Relaxed structures: Cd3Zn2S5

The amount of P in Cd3Zn2S5 was varied, by putting it in place of one S atom (site 5 of 5) in cells of 40 and 10 atoms. In each cell the atoms and the lattice relaxed.

Cd3Zn2S5 (R3m), relaxed in PBEsol:
{"group": "R3m", "cell": {"a": 3.971, "c": 49.267}, "sites": [["Cd", "3a", 0, 0, 0.2032], ["Cd", "3a", 0, 0, 0.3955], ["Cd", "3a", 0, 0, 0.7994], ["S", "3a", 0, 0, 0.1525], ["S", "3a", 0, 0, 0.3445], ["S", "3a", 0, 0, 0.5561], ["S", "3a", 0, 0, 0.7486], ["S", "3a", 0, 0, 0.9501], ["Zn", "3a", 0, 0, 0.603], ["Zn", "3a", 0, 0, 0.9972]]}

P substituting for S (site 5 of 5) in Cd3Zn2S5 (R3m), 5% P, spin-polarized, relaxed in PBEsol:
40
Lattice="-3.9715 -6.8788 0 7.9462 -0.0019 -0.005 3.9634 -2.2883 16.3874" pbc="T T T"
S 0.004 -4.583 0.532
P 3.976 -4.589 0.537
S 1.985 -1.151 0.532
S 5.967 -1.152 0.529
Cd 0 -4.596 3.036
Cd 3.968 -4.584 3.016
Cd 1.994 -1.141 3.036
Cd 5.953 -1.144 3.032
S -1.99 -5.73 4.035
S 1.986 -5.734 4.036
S 0.001 -2.293 4.01
S 3.973 -2.292 4.036
Cd 1.979 -5.732 6.526
Cd 5.956 -5.732 6.52
Cd 3.968 -2.287 6.526
Cd 7.943 -2.293 6.497
S -0.007 -6.875 7.504
S 3.969 -6.882 7.488
S 1.979 -3.436 7.493
S 5.958 -3.436 7.488
Cd -0.009 -6.874 10.004
Cd 3.966 -6.88 9.987
Cd 1.978 -3.435 9.993
Cd 5.955 -3.434 9.987
S 1.98 -8.022 10.949
S 5.951 -8.024 10.948
S 3.968 -4.584 10.94
S 7.938 -4.581 10.948
Zn 1.977 -8.02 13.27
Zn 5.956 -8.022 13.269
Zn 3.967 -4.583 13.26
Zn 7.94 -4.586 13.269
S 1.987 -5.725 13.927
S 5.947 -5.727 13.926
S 3.965 -2.298 13.927
S 7.938 -2.29 13.931
Zn -0.005 -9.12 16.28
Zn 1.938 -5.754 16.28
Zn 5.994 -5.754 16.28
Zn 7.939 -2.291 16.263

P substituting for S (site 5 of 5) in Cd3Zn2S5 (R3m), 20% P, relaxed in PBEsol:
10
Lattice="1.9712 3.4142 0 3.9426 -0.0001 0 0 2.2761 -16.6272" pbc="T T T"
P 3.942 4.552 -16.046
Cd 3.943 4.552 -13.557
S 1.971 3.414 -12.481
Cd 1.971 3.414 -10.009
S 3.943 2.276 -8.99
Cd 3.943 2.276 -6.501
S 1.971 1.138 -5.51
Zn 1.971 1.138 -3.194
S 1.971 3.414 -2.519
Zn 1.972 3.414 -0.171
